Relaxed structures: GaSe

The amount of Fe in GaSe was varied, by putting it in place of one Ga atom (site 1 of 4) in cells of 48 and 16 atoms. In each cell the atoms and the lattice relaxed.

GaSe (P63mc), relaxed in PBE+D3(BJ) (GPAW):
{"group": "P6_3mc", "cell": {"a": 3.78, "c": 31.883}, "sites": [["Ga", "2a", 0, 0, 0.0397], ["Ga", "2a", 0, 0, 0.4628], ["Ga", "2b", "1/3", "2/3", 0.2122], ["Ga", "2b", "1/3", "2/3", 0.2891], ["Se", "2a", 0, 0, 0.175], ["Se", "2a", 0, 0, 0.3262], ["Se", "2b", "1/3", "2/3", 0.4256], ["Se", "2b", "1/3", "2/3", 0.5769]]}

Fe substituting for Ga (site 1 of 4) in GaSe (P63mc), 4.17% Fe, spin-polarized, relaxed in PBE+D3(BJ) (GPAW):
{"group": "P31m", "cell": {"a": 6.558, "c": 31.583}, "sites": [["Fe", "1a", 0, 0, 0.2048], ["Ga", "1a", 0, 0, 0.2837], ["Ga", "2b", "1/3", "2/3", 0.2127], ["Ga", "2b", "1/3", "2/3", 0.2903], ["Ga", "3c", 0, 0.3333, 0.7896], ["Ga", "3c", 0, 0.3333, 0.712], ["Ga", "3c", 0, 0.6662, 0.5387], ["Ga", "3c", 0, 0.6663, 0.461], ["Ga", "3c", 0, 0.6666, 0.9644], ["Ga", "3c", 0, 0.6668, 0.042], ["Se", "1a", 0, 0, 0.424], ["Se", "1a", 0, 0, 0.576], ["Se", "2b", "1/3", "2/3", 0.4236], ["Se", "2b", "1/3", "2/3", 0.5762], ["Se", "3c", 0, 0.3333, 0.9269], ["Se", "3c", 0, 0.3335, 0.0793], ["Se", "3c", 0, 0.6657, 0.1757], ["Se", "3c", 0, 0.6667, 0.827], ["Se", "3c", 0, 0.6667, 0.6746], ["Se", "3c", 0, 0.6722, 0.3257]]}

Fe substituting for Ga (site 1 of 4) in GaSe (P63mc), 12.5% Fe, spin-polarized, relaxed in PBE+D3(BJ) (GPAW):
16
Lattice="3.8099 0 0 -1.905 3.2995 0 0 0 30.8025" pbc="T T T"
Ga 0 0 1.529
Se 1.905 1.1 2.703
Se 0 0 5.819
Fe 0 2.2 6.173
Ga 0 2.2 8.585
Se 0 0 9.781
Se 0 2.2 12.872
Ga 0 0 14.038
Ga 0 0 16.491
Se 0 2.2 17.664
Se 0 0 20.766
Ga 1.905 1.1 21.932
Ga 1.905 1.1 24.385
Se 0 0 25.557
Se 1.905 1.1 28.709
Ga 0 0 29.878
